Relaxed structures: MgLu2Ge2

Films of MgLu2Ge2 with (100) faces were cut to different thicknesses. Each has the bulk's composition, and bare surfaces. The in-plane lattice was held at the bulk's, and all atoms relaxed.

MgLu2Ge2 (P4/mbm), relaxed in r2SCAN:
{"group": "P4/mbm", "cell": {"a": 7.108, "c": 4.131}, "sites": [["Ge", "4h", 0.1245, 0.3755, 0.5], ["Lu", "4g", 0.1775, 0.6775, 0], ["Mg", "2b", 0, 0, 0.5]]}

MgLu2Ge2 (P4/mbm), relaxed in PBEsol:
{"group": "P4/mbm", "cell": {"a": 7.062, "c": 4.09}, "sites": [["Ge", "4h", 0.1251, 0.3749, 0.5], ["Lu", "4g", 0.1766, 0.6766, 0], ["Mg", "2b", 0, 0, 0.5]]}

The (100) surface of MgLu2Ge2 (P4/mbm), 7.1 Å film, relaxed in r2SCAN:
10
Lattice="7.1082 0 0 0 4.1303 0 0 0 19.0233" pbc="T T F"
Lu 4.623 0 6.607
Ge 2.734 2.065 6.775
Mg 0.063 2.065 7.677
Ge 4.486 2.065 8.658
Lu 2.31 0 8.948
Lu 5.864 0 10.076
Ge 0.932 2.065 10.366
Mg 3.617 2.065 11.346
Ge 6.288 2.065 12.248
Lu 1.069 0 12.417

The (100) surface of MgLu2Ge2 (P4/mbm), 7.1 Å film, relaxed in PBEsol:
10
Lattice="7.0622 0 0 0 4.0898 0 0 0 19.0233" pbc="T T F"
Lu 4.61 0 6.618
Ge 2.709 2.045 6.777
Mg 0.056 2.045 7.69
Ge 4.454 2.045 8.663
Lu 2.296 0 8.951
Lu 5.827 0 10.072
Ge 0.922 2.045 10.361
Mg 3.587 2.045 11.333
Ge 6.24 2.045 12.246
Lu 1.078 0 12.405

The (100) surface of MgLu2Ge2 (P4/mbm), 10.6 Å film, relaxed in r2SCAN:
15
Lattice="7.1082 0 0 0 4.1303 0 0 0 22.5535" pbc="T T F"
Lu 4.58 0 6.596
Ge 2.691 2.065 6.779
Mg 0.023 2.065 7.679
Ge 4.472 2.065 8.63
Lu 2.271 0 8.941
Lu 5.852 0 10.037
Ge 0.87 2.065 10.359
Mg 3.554 2.065 11.277
Ge 6.238 2.065 12.195
Lu 1.256 0 12.517
Lu 4.838 0 13.612
Ge 2.636 2.065 13.923
Mg 7.085 2.065 14.874
Ge 4.417 2.065 15.775
Lu 2.528 0 15.957

The (100) surface of MgLu2Ge2 (P4/mbm), 10.6 Å film, relaxed in PBEsol:
15
Lattice="7.0622 0 0 0 4.0898 0 0 0 22.5535" pbc="T T F"
Lu 4.569 0 6.616
Ge 2.672 2.045 6.79
Mg 0.021 2.045 7.698
Ge 4.44 2.045 8.648
Lu 2.265 0 8.959
Lu 5.82 0 10.051
Ge 0.868 2.045 10.361
Mg 3.531 2.045 11.277
Ge 6.194 2.045 12.193
Lu 1.243 0 12.503
Lu 4.797 0 13.595
Ge 2.622 2.045 13.905
Mg 7.041 2.045 14.855
Ge 4.39 2.045 15.763
Lu 2.493 0 15.938

The (100) surface of MgLu2Ge2 (P4/mbm), 14.1 Å film, relaxed in r2SCAN:
20
Lattice="7.1082 0 0 0 4.1303 0 0 0 26.0836" pbc="T T F"
Lu 4.59 0 6.569
Ge 2.704 2.065 6.758
Mg 0.043 2.065 7.665
Ge 4.485 2.065 8.611
Lu 2.303 0 8.943
Lu 5.867 0 10.019
Ge 0.892 2.065 10.356
Mg 3.576 2.065 11.259
Ge 6.25 2.065 12.162
Lu 1.277 0 12.524
Lu 4.831 0 13.56
Ge 2.696 2.065 13.922
Mg 0.022 2.065 14.824
Ge 4.446 2.065 15.728
Lu 2.313 0 16.064
Lu 5.857 0 17.14
Ge 0.931 2.065 17.473
Mg 3.597 2.065 18.418
Ge 6.258 2.065 19.325
Lu 1.036 0 19.514

The (100) surface of MgLu2Ge2 (P4/mbm), 14.1 Å film, relaxed in PBEsol:
20
Lattice="7.0622 0 0 0 4.0898 0 0 0 26.0836" pbc="T T F"
Lu 4.582 0 6.6
Ge 2.684 2.045 6.783
Mg 0.038 2.045 7.696
Ge 4.454 2.045 8.64
Lu 2.294 0 8.97
Lu 5.832 0 10.045
Ge 0.887 2.045 10.369
Mg 3.549 2.045 11.271
Ge 6.201 2.045 12.172
Lu 1.261 0 12.522
Lu 4.792 0 13.562
Ge 2.67 2.045 13.911
Mg 0.017 2.045 14.812
Ge 4.418 2.045 15.715
Lu 2.301 0 16.038
Lu 5.825 0 17.113
Ge 0.922 2.045 17.444
Mg 3.569 2.045 18.387
Ge 6.215 2.045 19.301
Lu 1.05 0 19.483
